Relaxed structures: FeNiF4

One point defect at a time was put into FeNiF4: F vacancy (next to 1 Fe and 2 Ni); H interstitial. The perfect cell has 24 atoms. Its lattice was held, and the atoms relaxed.

A neutral F vacancy (next to 1 Fe and 2 Ni) in FeNiF4 (Cmmm), 24-atom cell, spin-polarized, relaxed in PBE (Quantum ESPRESSO):
{"group": "Imm2", "cell": {"a": 6.749, "b": 12.817, "c": 6.662}, "sites": [["F", "2a", 0, 0, 0.1818], ["F", "2b", 0, 0.5, 0.2026], ["F", "2b", 0, 0.5, 0.8031], ["F", "4d", 0, 0.2479, 0.8009], ["F", "4d", 0, 0.255, 0.2073], ["F", "8e", 0.1996, 0.1203, 0.5072], ["F", "8e", 0.2023, 0.3775, 0.4968], ["Fe", "2a", 0, 0, 0.4888], ["Fe", "2b", 0, 0.5, 0.5028], ["Fe", "4d", 0, 0.2496, 0.5008], ["Ni", "4d", 0, 0.1187, 0.9884], ["Ni", "4d", 0, 0.3744, 0.0048]]}

A neutral H interstitial in FeNiF4 (Cmmm), 24-atom cell, spin-polarized, relaxed in PBE (Quantum ESPRESSO):
{"group": "C2/m", "cell": {"a": 9.483, "b": 12.817, "c": 6.662, "beta": 134.63}, "sites": [["F", "4i", 0.0339, 0, 0.2046], ["F", "4i", 0.0633, 0.5, 0.2921], ["F", "8j", 0.0477, 0.2481, 0.2778], ["F", "8j", 0.2249, 0.3746, 0.7764], ["F", "8j", 0.2275, 0.1201, 0.7709], ["Fe", "8j", 0.2444, 0.371, 0.4962], ["H", "2a", 0, 0, 0], ["Ni", "4e", 0.25, 0.25, 0], ["Ni", "4i", 0.2303, 0.5, 0.9867]]}
